Crystal record: Ba3GeO (I4/mcm)

The starting structure is a calculated one from the Open Quantum Materials Database.

VASP relaxed the cell in HSE06, with PBE PAW potentials (O, Ge_d, Ba_sv_GW), a 520 eV cutoff, Gaussian smearing of 0.02 eV, 25% exact exchange screened at 0.2 1/Å, and energies, forces and stresses corrected to twice the k-points along each axis by r2SCAN's change. That geometry also served for LAK (VASP). A copy was also relaxed with r2SCAN (VASP) and the machine-learned potential MACE-MPA-0.

Computing times, on virtual CPUs of a shared AMD EPYC server
Method | k-points | One run
HSE06 (VASP) | 3×3×3 | 17 min on 16 CPUs
r2SCAN (VASP) | 5×5×5 | 4.7 min on 4 CPUs
LAK (VASP) | 5×5×5 | 14 min on 2 CPUs
r2SCANh (VASP) | 3×3×3 | 5.3 min on 16 CPUs
MACE-MPA-0 | n/a | under 1 s on 1 CPU
One run is the wall time to compute the 10-atom cell from scratch, at fixed geometry with those k-points, plus any analysis of its bands, orbitals and charges, which differs between methods. Semilocal runs correct the energies, forces and stresses of HSE06 (VASP) for a coarse k-mesh, and a single run's time leaves them out.

A machine-learned potential finds that this structure, once disturbed, distorts and gains at least 14 meV per atom.

Property | Method and value
Band gap (eV) | HSE06 gives 0.31, r2SCAN gives 0.21, LAK gives 0.20
Formation energy (eV/atom) | HSE06 gives −1.402, r2SCAN gives −1.526, MACE-MPA-0 gives −1.333
Volume per atom (Å³) | HSE06 gives 30.92, r2SCAN gives 30.91, MACE-MPA-0 gives 31.72

In HSE06 the valence edge is mainly Ge p; the conduction edge is mainly Ba d.

A sample of this composition has been made, with a cell that fits Pnma (He et al., 2023).

At 0 K, MACE-MPA-0 finds a vibration that is very soft or unstable.

The crystal is tetragonal (I4/mcm). Its primitive cell in POSCAR format:
Ba3GeO
1.0
-3.7876 3.7876 5.3881
3.7876 -3.7876 5.3881
3.7876 3.7876 -5.3881
O Ge Ba
2 2 6
Direct
0 0 0
0.5 0.5 0
0.75 0.25 0.5
0.25 0.75 0.5
0.25 0.25 0
0.75 0.75 0
0.7002 0.2002 0.9005
0.2998 0.7998 0.0995
0.2002 0.2998 0.5
0.7998 0.7002 0.5

Ba has 4 Ge at 3.44 to 4.19 and 2 O at 2.69 to 2.73 Å.